Relaxed structures: Mg2ZnHgSTe3

Biaxial strain was applied to Mg2ZnHgSTe3 in the (001) plane. Positive strain is tensile. Indices refer to the conventional cell of the ordered crystal (Pmm2). The atoms and the rest of the lattice relaxed, so that the only stress is the imposed one.

Mg2ZnHgSTe3 (Pmm2), relaxed in r2SCAN (VASP):
{"group": "Pmm2", "cell": {"a": 4.374, "b": 8.936, "c": 6.103}, "sites": [["Hg", "1b", 0, 0.5, 0.0137], ["Mg", "2h", 0.5, 0.2183, 0.5222], ["S", "1c", 0.5, 0, 0.7684], ["Te", "1d", 0.5, 0.5, 0.7211], ["Te", "2g", 0, 0.2266, 0.2428], ["Zn", "1a", 0, 0, 0.9669]]}

Mg2ZnHgSTe3 (Pmm2), -1% biaxial strain in the (001) plane, relaxed in r2SCAN (VASP):
{"group": "Pmm2", "cell": {"a": 4.331, "b": 8.848, "c": 6.182}, "sites": [["Hg", "1b", 0, 0.5, 0.0146], ["Mg", "2h", 0.5, 0.2184, 0.5216], ["S", "1c", 0.5, 0, 0.7682], ["Te", "1d", 0.5, 0.5, 0.722], ["Te", "2g", 0, 0.2262, 0.2426], ["Zn", "1a", 0, 0, 0.9667]]}

Mg2ZnHgSTe3 (Pmm2), -1% biaxial strain in the (001) plane, relaxed in PBEsol (VASP):
{"group": "Pmm2", "cell": {"a": 4.296, "b": 8.792, "c": 6.167}, "sites": [["Hg", "1b", 0, 0.5, 0.0149], ["Mg", "2h", 0.5, 0.2179, 0.5219], ["S", "1c", 0.5, 0, 0.7715], ["Te", "1d", 0.5, 0.5, 0.724], ["Te", "2g", 0, 0.2261, 0.2406], ["Zn", "1a", 0, 0, 0.9645]]}

Mg2ZnHgSTe3 (Pmm2), -0.5% biaxial strain in the (001) plane, relaxed in r2SCAN (VASP):
{"group": "Pmm2", "cell": {"a": 4.352, "b": 8.892, "c": 6.143}, "sites": [["Hg", "1b", 0, 0.5, 0.0141], ["Mg", "2h", 0.5, 0.2183, 0.5219], ["S", "1c", 0.5, 0, 0.7683], ["Te", "1d", 0.5, 0.5, 0.7216], ["Te", "2g", 0, 0.2264, 0.2427], ["Zn", "1a", 0, 0, 0.9669]]}

Mg2ZnHgSTe3 (Pmm2), -0.5% biaxial strain in the (001) plane, relaxed in PBEsol (VASP):
{"group": "Pmm2", "cell": {"a": 4.318, "b": 8.836, "c": 6.125}, "sites": [["Hg", "1b", 0, 0.5, 0.014], ["Mg", "2h", 0.5, 0.2178, 0.5223], ["S", "1c", 0.5, 0, 0.7718], ["Te", "1d", 0.5, 0.5, 0.7232], ["Te", "2g", 0, 0.2266, 0.2407], ["Zn", "1a", 0, 0, 0.9651]]}

Mg2ZnHgSTe3 (Pmm2), +0.5% biaxial strain in the (001) plane, relaxed in r2SCAN (VASP):
{"group": "Pmm2", "cell": {"a": 4.396, "b": 8.982, "c": 6.06}, "sites": [["Hg", "1b", 0, 0.5, 0.0133], ["Mg", "2h", 0.5, 0.2183, 0.5225], ["S", "1c", 0.5, 0, 0.7684], ["Te", "1d", 0.5, 0.5, 0.7207], ["Te", "2g", 0, 0.2267, 0.2429], ["Zn", "1a", 0, 0, 0.9668]]}

Mg2ZnHgSTe3 (Pmm2), +0.5% biaxial strain in the (001) plane, relaxed in PBEsol (VASP):
{"group": "Pmm2", "cell": {"a": 4.361, "b": 8.925, "c": 6.041}, "sites": [["Hg", "1b", 0, 0.5, 0.0119], ["Mg", "2h", 0.5, 0.2175, 0.5229], ["S", "1c", 0.5, 0, 0.7726], ["Te", "1d", 0.5, 0.5, 0.7213], ["Te", "2g", 0, 0.2274, 0.241], ["Zn", "1a", 0, 0, 0.9665]]}

Mg2ZnHgSTe3 (Pmm2), +1% biaxial strain in the (001) plane, relaxed in r2SCAN (VASP):
{"group": "Pmm2", "cell": {"a": 4.418, "b": 9.026, "c": 6.017}, "sites": [["Hg", "1b", 0, 0.5, 0.0127], ["Mg", "2h", 0.5, 0.2183, 0.5228], ["S", "1c", 0.5, 0, 0.7685], ["Te", "1d", 0.5, 0.5, 0.7201], ["Te", "2g", 0, 0.227, 0.2431], ["Zn", "1a", 0, 0, 0.9669]]}

Mg2ZnHgSTe3 (Pmm2), +1% biaxial strain in the (001) plane, relaxed in PBEsol (VASP):
{"group": "Pmm2", "cell": {"a": 4.383, "b": 8.97, "c": 5.999}, "sites": [["Hg", "1b", 0, 0.5, 0.0108], ["Mg", "2h", 0.5, 0.2174, 0.5233], ["S", "1c", 0.5, 0, 0.7729], ["Te", "1d", 0.5, 0.5, 0.7203], ["Te", "2g", 0, 0.2278, 0.2411], ["Zn", "1a", 0, 0, 0.9672]]}

Mg2ZnHgSTe3 (Pmm2), +1% biaxial strain in the (001) plane, other dimensions held, relaxed in r2SCAN (VASP):
{"group": "Pmm2", "cell": {"a": 4.418, "b": 9.026, "c": 6.102}, "sites": [["Hg", "1b", 0, 0.5, 0.0125], ["Mg", "2h", 0.5, 0.2183, 0.5222], ["S", "1c", 0.5, 0, 0.7676], ["Te", "1d", 0.5, 0.5, 0.7218], ["Te", "2g", 0, 0.227, 0.2428], ["Zn", "1a", 0, 0, 0.968]]}

Mg2ZnHgSTe3 (Pmm2), +1% biaxial strain in the (001) plane, other dimensions held, relaxed in PBEsol (VASP):
{"group": "Pmm2", "cell": {"a": 4.383, "b": 8.97, "c": 6.084}, "sites": [["Hg", "1b", 0, 0.5, 0.0112], ["Mg", "2h", 0.5, 0.2175, 0.5226], ["S", "1c", 0.5, 0, 0.7718], ["Te", "1d", 0.5, 0.5, 0.7225], ["Te", "2g", 0, 0.2277, 0.2408], ["Zn", "1a", 0, 0, 0.9677]]}
